Relaxed structures: In4GaAs4Sb

Films of In4GaAs4Sb with (11-20) faces were cut to different thicknesses. Each has the bulk's composition, and bare surfaces. Indices refer to the conventional cell of the ordered crystal (R3m). The in-plane lattice was held at the bulk's, and all atoms relaxed.

The (11-20) surface of In4GaAs4Sb (R3m), 4.3 Å film, relaxed in PBEsol (Quantum ESPRESSO):
20
Lattice="17.7461 0 0 -1.0465 7.3905 0 0 0 15.1561" pbc="T T F"
As 14.291 0.574 6.224
As 6.971 2.069 6.226
As -0.307 3.547 6.232
As 10.104 5.027 6.219
Sb 2.607 6.429 6.169
In 16.585 1.294 7.268
In 9.266 2.776 7.276
Ga 1.808 4.159 7.262
In 12.403 5.712 7.274
In 5.071 7.214 7.284
Ga 2.332 0.464 7.894
In 12.927 2.016 7.882
In 5.594 3.519 7.872
In 16.062 4.989 7.888
In 8.742 6.471 7.88
As 10.627 1.332 8.937
As 13.767 4.269 8.932
As 6.448 5.764 8.93
As -0.83 7.242 8.924
Sb 3.13 2.734 8.988

The (11-20) surface of In4GaAs4Sb (R3m), 6.5 Å film, relaxed in PBEsol (Quantum ESPRESSO):
30
Lattice="17.7461 0 0 -1.0465 7.3905 0 0 0 17.3123" pbc="T T F"
As 14.098 0.78 6.247
As 6.807 2.247 6.246
As 9.924 5.21 6.247
Sb 2.41 6.647 6.226
As -0.503 3.743 6.26
In 16.579 1.286 6.896
In 9.288 2.755 6.895
Ga 1.78 4.191 6.933
In 12.407 5.716 6.894
In 5.095 7.189 6.897
Ga 2.672 0.095 8.656
As 10.635 1.316 8.656
In 13.286 1.646 8.656
Sb 3.161 2.736 8.656
In 5.995 3.111 8.656
As 13.76 4.28 8.656
In 16.408 4.622 8.656
As 6.455 5.749 8.656
In 9.11 6.073 8.656
As -0.854 7.245 8.656
In 16.579 1.286 10.417
In 9.288 2.755 10.417
Ga 1.78 4.191 10.38
In 12.407 5.716 10.418
In 5.095 7.189 10.415
As 14.098 0.78 11.066
As 6.807 2.247 11.066
As -0.503 3.743 11.052
As 9.924 5.21 11.065
Sb 2.41 6.647 11.086

The (11-20) surface of In4GaAs4Sb (R3m), 8.6 Å film, relaxed in PBEsol (Quantum ESPRESSO):
40
Lattice="17.7461 0 0 -1.0465 7.3905 0 0 0 19.4684" pbc="T T F"
As 14.106 0.761 6.219
As 6.816 2.242 6.222
As -0.493 3.721 6.221
As 9.942 5.191 6.213
Sb 2.415 6.641 6.18
In 16.531 1.328 7.031
In 9.239 2.805 7.041
Ga 1.74 4.238 7.014
In 12.364 5.759 7.034
In 5.032 7.253 7.043
Ga 2.583 0.203 8.505
In 13.195 1.739 8.503
In 5.889 3.222 8.499
In 16.332 4.704 8.505
In 9.016 6.177 8.488
Sb 3.095 2.806 8.739
As 13.717 4.329 8.745
As 6.401 5.815 8.743
As -0.902 7.291 8.742
As 10.582 1.375 8.757
As 14.24 0.634 10.724
As 6.924 2.12 10.726
As -0.379 3.596 10.726
As 10.058 5.07 10.711
Sb 2.572 6.502 10.729
In 16.855 1.008 10.964
In 9.539 2.482 10.98
Ga 2.06 3.898 10.964
In 12.672 5.434 10.965
In 5.366 6.918 10.969
In 12.887 2.064 12.435
In 5.555 3.557 12.425
In 16.008 5.023 12.437
In 8.716 6.5 12.428
Ga 2.264 0.542 12.454
As 0.03 0.026 13.248
As 13.583 4.456 13.25
As 6.292 5.937 13.247
As 10.465 1.496 13.255
Sb 2.939 2.946 13.289
